Relaxed structures: InGa4AsSb4

One point defect at a time was put into InGa4AsSb4: Ga vacancy (next to 1 As and 3 Sb); As interstitial. The perfect cell has 30 atoms. Its lattice was held, and the atoms relaxed.

InGa4AsSb4 (Cm), relaxed in r2SCAN:
{"group": "Cm", "cell": {"a": 7.506, "b": 21.595, "c": 4.345, "beta": 125.37}, "sites": [["As", "2a", 0.2772, 0, 0.7773], ["Ga", "4b", 0.4928, 0.2971, 0.9928], ["Ga", "4b", 0.4951, 0.0962, 0.9951], ["In", "2a", 0.0276, 0, 0.0278], ["Sb", "4b", 0.2418, 0.197, 0.7417], ["Sb", "4b", 0.2429, 0.3973, 0.7429]]}

InGa4AsSb4 (Cm), relaxed in PBEsol:
{"group": "Cm", "cell": {"a": 7.477, "b": 21.529, "c": 4.335, "beta": 125.43}, "sites": [["As", "2a", 0.2762, 0, 0.7764], ["Ga", "4b", 0.4929, 0.2969, 0.9929], ["Ga", "4b", 0.4953, 0.0961, 0.9953], ["In", "2a", 0.0272, 0, 0.0276], ["Sb", "4b", 0.2419, 0.1968, 0.7418], ["Sb", "4b", 0.2432, 0.3972, 0.7431]]}

A neutral Ga vacancy (next to 1 As and 3 Sb) in InGa4AsSb4 (Cm), 30-atom cell, relaxed in r2SCAN:
29
Lattice="-4.345 0 -6.1207 -8.6901 0 6.1207 2.1725 10.7976 3.0604" pbc="T T T"
In -4.334 0.106 -6.03
As -6.512 0.029 -4.447
Ga -6.568 2.072 -3.017
Sb -8.917 2.232 -1.744
Sb -4.346 2.202 -1.538
Sb -4.356 6.51 -1.543
Ga -8.608 4.249 -0.022
Ga -4.406 4.338 0.041
Ga -4.343 8.735 -0.045
In -8.607 0.083 0.16
In -4.439 0.004 0.258
Sb -10.866 4.242 1.458
Sb -2.161 4.217 1.475
Sb -6.535 8.59 1.487
Sb -2.173 8.598 1.511
As -10.856 0.04 1.656
Sb -6.52 4.031 1.701
As -6.543 0.207 1.86
Ga -10.868 6.409 3
Ga -6.504 6.373 2.976
Ga -2.173 6.399 3.005
Ga -10.809 2.089 3.075
Sb -8.474 2.253 4.338
Sb -8.688 6.547 4.547
Sb -4.338 6.488 4.582
Ga -8.687 4.306 6.003
Ga -4.349 8.79 5.992
Ga -8.692 8.759 6.065
Sb -6.509 8.596 7.599

A neutral Ga vacancy (next to 1 As and 3 Sb) in InGa4AsSb4 (Cm), 30-atom cell, relaxed in PBEsol:
29
Lattice="-4.3348 0 -6.0921 -8.6695 0 6.0921 2.1674 10.7644 3.0461" pbc="T T T"
In -4.326 0.116 -6.013
As -6.502 0.036 -4.438
Ga -6.569 2.065 -2.993
Sb -8.955 2.226 -1.769
Sb -4.335 2.197 -1.535
Sb -4.352 6.487 -1.531
Ga -8.574 4.228 -0.022
Ga -4.337 8.715 -0.045
Ga -4.418 4.323 0.057
In -8.572 0.102 0.156
In -4.446 0.015 0.266
Sb -10.835 4.224 1.448
Sb -2.157 4.193 1.458
Sb -6.52 8.563 1.493
Sb -2.173 8.577 1.509
As -10.828 0.043 1.632
Sb -6.51 3.925 1.733
As -6.532 0.303 1.896
Ga -6.484 6.315 2.95
Ga -10.842 6.384 2.994
Ga -2.171 6.373 2.989
Ga -10.763 2.079 3.066
Sb -8.387 2.234 4.273
Sb -8.661 6.522 4.525
Sb -4.329 6.477 4.568
Ga -8.659 4.274 5.965
Ga -8.671 8.736 6.041
Ga -4.332 8.8 5.962
Sb -6.489 8.569 7.562

A neutral As interstitial in InGa4AsSb4 (Cm), 30-atom cell, relaxed in r2SCAN:
31
Lattice="-4.345 0 -6.1207 -8.6901 0 6.1207 2.1725 10.7976 3.0604" pbc="T T T"
Ga -2.644 1.413 -3.132
Ga -6.548 2.045 -3.072
Ga -2.197 6.596 -3.037
Sb -4.379 6.56 -1.56
Sb -4.455 2.147 -1.473
Sb -8.617 2.293 -1.492
As -4.499 10.761 -1.316
Ga -8.621 4.556 -0.105
Ga -0.116 8.449 -0.066
Ga -4.313 4.403 -0.038
Ga -4.453 8.695 0.035
Ga -0.022 4.396 0.065
In -8.834 0.168 0.352
Sb -10.808 4.606 1.416
Sb -2.191 4.225 1.534
Sb -6.487 4.3 1.484
Sb -2.234 8.532 1.478
Sb -6.577 8.702 1.604
As -6.596 0.029 1.782
As -9.406 2.592 2.405
Ga -2.178 6.416 3.016
Ga -6.491 6.471 2.997
Ga -6.328 2.123 3.054
In 1.852 10.692 3.13
In -2.315 10.695 3.283
Sb -8.689 6.387 4.488
Sb -4.324 6.664 4.503
As -8.994 10.351 4.573
Sb -8.346 2.24 4.8
Ga -4.338 8.758 6.143
Sb -6.618 8.574 7.495

A neutral As interstitial in InGa4AsSb4 (Cm), 30-atom cell, relaxed in PBEsol:
31
Lattice="-4.3348 0 -6.0921 -8.6695 0 6.0921 2.1674 10.7644 3.0461" pbc="T T T"
Ga -2.584 1.456 -3.139
Ga -6.506 2.04 -3.047
Ga -2.203 6.558 -3.034
Sb -4.372 6.553 -1.555
Sb -4.409 2.157 -1.471
Sb -8.581 2.289 -1.472
As -4.498 10.734 -1.312
Ga -8.655 4.535 -0.068
Ga -0.134 8.448 -0.092
Ga -4.321 4.403 -0.038
Ga -4.447 8.676 0.037
Ga -0.053 4.409 0.071
In -8.829 0.163 0.346
Sb -2.211 4.207 1.535
Sb -6.492 4.283 1.475
Sb -10.827 4.503 1.472
Sb -2.233 8.506 1.469
Sb -6.563 8.678 1.602
As -6.59 0.021 1.76
As -9.249 2.564 2.412
Ga -6.282 2.108 3.026
Ga -6.471 6.447 2.981
Ga -2.179 6.393 3.009
In 1.809 10.644 3.08
In -2.312 10.672 3.256
Sb -8.671 6.382 4.449
Sb -4.321 6.635 4.495
As -9.001 10.349 4.516
Sb -8.261 2.237 4.83
Ga -4.325 8.728 6.115
Sb -6.615 8.523 7.431
